Relaxed structures: B5AlSb6

In B5AlSb6, one B atom in 20 (site 3 of 5) was replaced by Si, Ge or Sn. All runs used one cell of 48 atoms, in which the atoms and the lattice relaxed.

Si substituting for B (site 3 of 5) in B5AlSb6 (P3m1), 1 in 20, relaxed in PBEsol:
{"group": "P3m1", "cell": {"a": 7.564, "c": 19.099}, "sites": [["Al", "1c", "2/3", "1/3", 0.8418], ["Al", "3d", 0.1683, 0.3366, 0.8386], ["B", "1a", 0, 0, 0.0175], ["B", "1b", "1/3", "2/3", 0.1725], ["B", "1b", "1/3", "2/3", 0.649], ["B", "1c", "2/3", "1/3", 0.3329], ["B", "3d", 0.0001, 0.5001, 0.0176], ["B", "3d", 0.1681, 0.3362, 0.3301], ["B", "3d", 0.3335, 0.1667, 0.1749], ["B", "3d", 0.3394, 0.1697, 0.6529], ["B", "3d", 0.5013, 0.0027, 0.4922], ["Sb", "1a", 0, 0, 0.1367], ["Sb", "1a", 0, 0, 0.6254], ["Sb", "1b", "1/3", "2/3", 0.2902], ["Sb", "1b", "1/3", "2/3", 0.7678], ["Sb", "1c", "2/3", "1/3", 0.4521], ["Sb", "1c", "2/3", "1/3", 0.9799], ["Sb", "3d", 0.1668, 0.3336, 0.9786], ["Sb", "3d", 0.1802, 0.3605, 0.4483], ["Sb", "3d", 0.334, 0.167, 0.2938], ["Sb", "3d", 0.3368, 0.1684, 0.7718], ["Sb", "3d", 0.5001, 0.0003, 0.6116], ["Sb", "3d", 0.5002, 0.0004, 0.1363], ["Si", "1a", 0, 0, 0.4935]]}

Ge substituting for B (site 3 of 5) in B5AlSb6 (P3m1), 1 in 20, relaxed in PBEsol:
{"group": "P3m1", "cell": {"a": 7.572, "c": 19.117}, "sites": [["Al", "1c", "2/3", "1/3", 0.8425], ["Al", "3d", 0.1685, 0.3371, 0.8386], ["B", "1a", 0, 0, 0.0175], ["B", "1b", "1/3", "2/3", 0.1719], ["B", "1b", "1/3", "2/3", 0.6489], ["B", "1c", "2/3", "1/3", 0.3329], ["B", "3d", 0.0001, 0.5001, 0.0176], ["B", "3d", 0.1685, 0.3369, 0.3297], ["B", "3d", 0.3336, 0.1668, 0.1748], ["B", "3d", 0.3399, 0.17, 0.6535], ["B", "3d", 0.5012, 0.0025, 0.4922], ["Ge", "1a", 0, 0, 0.4939], ["Sb", "1a", 0, 0, 0.1366], ["Sb", "1a", 0, 0, 0.628], ["Sb", "1b", "1/3", "2/3", 0.2893], ["Sb", "1b", "1/3", "2/3", 0.7677], ["Sb", "1c", "2/3", "1/3", 0.4522], ["Sb", "1c", "2/3", "1/3", 0.9801], ["Sb", "3d", 0.1668, 0.3336, 0.9786], ["Sb", "3d", 0.1823, 0.3646, 0.4476], ["Sb", "3d", 0.3341, 0.167, 0.2937], ["Sb", "3d", 0.3375, 0.1687, 0.7723], ["Sb", "3d", 0.5002, 0.0005, 0.1361], ["Sb", "3d", 0.5002, 0.0005, 0.6116]]}

Sn substituting for B (site 3 of 5) in B5AlSb6 (P3m1), 1 in 20, relaxed in PBEsol:
{"group": "P3m1", "cell": {"a": 7.603, "c": 19.179}, "sites": [["Al", "1c", "2/3", "1/3", 0.8451], ["Al", "3d", 0.1689, 0.3378, 0.8385], ["B", "1a", 0, 0, 0.0172], ["B", "1b", "1/3", "2/3", 0.1704], ["B", "1b", "1/3", "2/3", 0.6488], ["B", "1c", "2/3", "1/3", 0.3323], ["B", "3d", 0.0005, 0.5002, 0.0174], ["B", "3d", 0.1691, 0.3383, 0.3277], ["B", "3d", 0.3337, 0.1668, 0.1741], ["B", "3d", 0.3435, 0.1717, 0.6555], ["B", "3d", 0.5011, 0.0022, 0.4915], ["Sb", "1a", 0, 0, 0.1362], ["Sb", "1a", 0, 0, 0.6376], ["Sb", "1b", "1/3", "2/3", 0.2869], ["Sb", "1b", "1/3", "2/3", 0.7677], ["Sb", "1c", "2/3", "1/3", 0.4518], ["Sb", "1c", "2/3", "1/3", 0.9813], ["Sb", "3d", 0.1669, 0.3337, 0.9785], ["Sb", "3d", 0.1864, 0.3728, 0.4452], ["Sb", "3d", 0.3343, 0.1672, 0.2928], ["Sb", "3d", 0.3409, 0.1704, 0.7742], ["Sb", "3d", 0.5002, 0.0004, 0.1355], ["Sb", "3d", 0.5002, 0.0005, 0.6114], ["Sn", "1a", 0, 0, 0.4978]]}
